Computed properties of AgTlSnCl3F3 (P1)

AgTlSnCl3F3 was modelled from AgTlSnF6 (P312) by replacing 50% of the F by Cl in an ordered pattern.

How was it computed?
Structure relaxed by r2SCAN in our DFT code. Also run on that structure: the hybrid HSE06 (our DFT code). Relaxed separately: PBEsol (our DFT code).

Computing times, on virtual CPUs of a shared AMD EPYC server
Method | k-points | One run
r2SCAN (our DFT code) | 5×5×5 | 2.4 min on 1 CPU
PBEsol (our DFT code) | 5×5×5 | 93 s on 1 CPU
LAK (VASP) | 5×5×5 | not given
HSE06 (our DFT code) | 3×3×3 | 70 s on 1 CPU
DD-r2SCANH (VASP) | 3×3×3 | not given
One run is the wall time to compute the 9-atom cell from scratch, at fixed geometry with those k-points, plus any analysis of its bands, orbitals and charges, which differs between methods. One run of DD-r2SCANH (VASP) leaves out the run for its permittivity.

Spin-orbit coupling is left out of the properties listed below, though the crystal holds Tl.

Where are the atoms?
The crystal is triclinic (P1). Its primitive cell in POSCAR format:
AgTlSnCl3F3
1.0
6.5671 -0.2277 0.1769
-3.4811 5.5389 0.0155
0.1617 0.1071 6.1191
F Cl Ag Sn Tl
3 3 1 1 1
Direct
0.3713 0.0468 0.6657
0.9298 0.6134 0.3138
0.4162 0.3622 0.321
0.9438 0.3109 0.6943
0.6317 0.6077 0.7525
0.6104 0.0373 0.2249
0.3366 0.6694 0.4938
0.649 0.3375 0.4931
0.1113 0.0147 0.041

What is known of its stability?
At 0 K, r2SCAN finds no imaginary vibration at the zone centre. Its r2SCAN energy of mixing from AgTlSnF6 and AgTlSnCl6 in the P312 structure is −25 meV/atom.

What does the calculation predict?
Property | r2SCAN | HSE06 | PBEsol
Band gap (eV) | 3.09 | 4.19 | 2.53
Formation energy (eV/atom) | −1.680 | n/a | −1.480
Volume per atom (Å³) | 24.17 | n/a | 24.22
Mean static permittivity | 7.9 | n/a | 8.8

In r2SCAN the valence edge is mainly Ag d and Cl p. The hybrid DD-r2SCANH in the program VASP disagrees on the band gap, giving 6.14 eV. The machine-learned potential SevenNet-l3i5 disagrees on the volume per atom, giving 26.11 Å³. Local-orbital optB88-vdW in the program CP2K has no result, as its relaxation didn't settle in 14 steps. TASK in the program GPAW has no result, as it didn't converge within the allowed steps.